Crystal record: RbYCdAs2 (Cmc21)

The starting structure is that of Ba2CdAs2 (Cmc2_1), with Ba replaced by equal parts of Rb and Y in one ordered arrangement.

GPAW relaxed the cell in PBEsol, with GPAW's PBE PAW data sets, plane waves to 550 eV, Gaussian smearing of 0.02 eV. That geometry also served for the hybrid PBE0@PBE (GPAW). A copy was also relaxed with the machine-learned potential PET-OMat-S.

Computing times, on virtual CPUs of a shared server
Method | k-points | One run
PBEsol (GPAW) | 6×3×6 | 4.5 min on 2 CPUs
PBE0@PBE (GPAW) | 4×2×4 | 5.8 min on 4 CPUs
PET-OMat-S | n/a | under 1 s on 1 CPU
One run is the wall time to compute the 10-atom cell from scratch, at fixed geometry with those k-points, plus any analysis of its bands, orbitals and charges, which differs between methods.

The crystal is orthorhombic (Cmc21). Its primitive cell in POSCAR format:
RbYCdAs2
1.0
4.1295 0 0
0 0 8.6099
2.0648 -7.4783 0
As Rb Y Cd
4 2 2 2
Direct
0.9446 0.4 0.1108
0.0554 0.9 0.8892
0.7158 0.5517 0.5684
0.2842 0.0517 0.4316
0.5895 0.2265 0.821
0.4105 0.7265 0.179
0.6834 0.8705 0.6332
0.3166 0.3705 0.3668
0.9055 0.0853 0.1891
0.0945 0.5853 0.8109

At 0 K, PET-OMat-S finds no imaginary vibration in a supercell of 20 atoms.

Property | Method and value
Band gap (eV) | PBEsol gives 0.79, PBE0@PBE gives 2.04
Formation energy (eV/atom) | PBEsol gives −0.691, PET-OMat-S gives −0.685
Volume per atom (Å³) | PBEsol gives 26.59, PET-OMat-S gives 28.30
Bulk modulus (GPa) | PET-OMat-S gives 39
Harmonic-mean hole mass (m_e) | PBEsol gives 0.42

In PBEsol the gap is nearly direct; the valence edge is mainly As p.